Relaxed structures: TiPd2

Films of TiPd2 with (001) faces were cut to different thicknesses. Each has the bulk's composition, and bare surfaces. The in-plane lattice was held at the bulk's, and all atoms relaxed.

TiPd2 (I4/mmm), relaxed in r2SCAN+SOC:
{"group": "I4/mmm", "cell": {"a": 3.242, "c": 8.687}, "sites": [["Pd", "4e", 0, 0, 0.343], ["Ti", "2a", 0, 0, 0]]}

The (001) surface of TiPd2 (I4/mmm), 4.3 Å film, relaxed in r2SCAN:
3
Lattice="3.2423 0 0 0 3.2423 0 0 0 15.708" pbc="T T F"
Pd 0 0 6.397
Ti 1.621 1.621 7.854
Pd 0 0 9.311

The (001) surface of TiPd2 (I4/mmm), 4.3 Å film, relaxed in PBEsol:
3
Lattice="3.2252 0 0 0 3.2252 0 0 0 15.708" pbc="T T F"
Pd 0 0 6.417
Ti 1.613 1.613 7.854
Pd 0 0 9.291

The (001) surface of TiPd2 (I4/mmm), 4.3 Å film, relaxed in r2SCAN+SOC:
3
Lattice="3.2424 0 0 0 3.2424 0 0 0 15.708" pbc="T T F"
Pd 0 0 6.398
Ti 1.621 1.621 7.854
Pd 0 0 9.31

The (001) surface of TiPd2 (I4/mmm), 8.6 Å film, relaxed in r2SCAN:
6
Lattice="3.2423 0 0 0 3.2423 0 0 0 20.0068" pbc="T T F"
Pd 0 0 6.478
Ti 1.621 1.621 7.915
Pd 0 0 9.226
Pd 1.621 1.621 10.781
Ti 0 0 12.092
Pd 1.621 1.621 13.529

The (001) surface of TiPd2 (I4/mmm), 8.6 Å film, relaxed in PBEsol:
6
Lattice="3.2252 0 0 0 3.2252 0 0 0 20.0068" pbc="T T F"
Pd 0 0 6.515
Ti 1.613 1.613 7.927
Pd 0 0 9.239
Pd 1.613 1.613 10.768
Ti 0 0 12.079
Pd 1.613 1.613 13.492

The (001) surface of TiPd2 (I4/mmm), 8.6 Å film, relaxed in r2SCAN+SOC:
6
Lattice="3.2424 0 0 0 3.2424 0 0 0 20.0068" pbc="T T F"
Pd 0 0 6.478
Ti 1.621 1.621 7.912
Pd 0 0 9.226
Pd 1.621 1.621 10.781
Ti 0 0 12.095
Pd 1.621 1.621 13.529

The (001) surface of TiPd2 (I4/mmm), 12.9 Å film, relaxed in r2SCAN:
9
Lattice="3.2423 0 0 0 3.2423 0 0 0 24.3056" pbc="T T F"
Pd 0 0 6.451
Ti 1.621 1.621 7.885
Pd 0 0 9.206
Pd 1.621 1.621 10.788
Ti 0 0 12.153
Pd 1.621 1.621 13.518
Pd 0 0 15.1
Ti 1.621 1.621 16.42
Pd 0 0 17.854

The (001) surface of TiPd2 (I4/mmm), 12.9 Å film, relaxed in PBEsol:
9
Lattice="3.2252 0 0 0 3.2252 0 0 0 24.3056" pbc="T T F"
Pd 0 0 6.51
Ti 1.613 1.613 7.924
Pd 0 0 9.24
Pd 1.613 1.613 10.797
Ti 0 0 12.153
Pd 1.613 1.613 13.509
Pd 0 0 15.066
Ti 1.613 1.613 16.382
Pd 0 0 17.796

The (001) surface of TiPd2 (I4/mmm), 12.9 Å film, relaxed in r2SCAN+SOC:
9
Lattice="3.2424 0 0 0 3.2424 0 0 0 24.3056" pbc="T T F"
Pd 0 0 6.452
Ti 1.621 1.621 7.884
Pd 0 0 9.206
Pd 1.621 1.621 10.788
Ti 0 0 12.153
Pd 1.621 1.621 13.518
Pd 0 0 15.099
Ti 1.621 1.621 16.422
Pd 0 0 17.854

The (001) surface of TiPd2 (I4/mmm), 17.2 Å film, relaxed in r2SCAN:
12
Lattice="3.2423 0 0 0 3.2423 0 0 0 28.6044" pbc="T T F"
Pd 0 0 6.433
Ti 1.621 1.621 7.865
Pd 0 0 9.185
Pd 1.621 1.621 10.767
Ti 0 0 12.144
Pd 1.621 1.621 13.495
Pd 0 0 15.109
Ti 1.621 1.621 16.46
Pd 0 0 17.837
Pd 1.621 1.621 19.42
Ti 0 0 20.74
Pd 1.621 1.621 22.171

The (001) surface of TiPd2 (I4/mmm), 17.2 Å film, relaxed in PBEsol:
12
Lattice="3.2252 0 0 0 3.2252 0 0 0 28.6044" pbc="T T F"
Pd 0 0 6.515
Ti 1.613 1.613 7.926
Pd 0 0 9.241
Pd 1.613 1.613 10.797
Ti 0 0 12.164
Pd 1.613 1.613 13.507
Pd 0 0 15.097
Ti 1.613 1.613 16.44
Pd 0 0 17.808
Pd 1.613 1.613 19.363
Ti 0 0 20.678
Pd 1.613 1.613 22.09

The (001) surface of TiPd2 (I4/mmm), 17.2 Å film, relaxed in r2SCAN+SOC:
12
Lattice="3.2424 0 0 0 3.2424 0 0 0 28.6044" pbc="T T F"
Pd 0 0 6.434
Ti 1.621 1.621 7.863
Pd 0 0 9.186
Pd 1.621 1.621 10.767
Ti 0 0 12.143
Pd 1.621 1.621 13.496
Pd 0 0 15.109
Ti 1.621 1.621 16.462
Pd 0 0 17.837
Pd 1.621 1.621 19.419
Ti 0 0 20.741
Pd 1.621 1.621 22.17
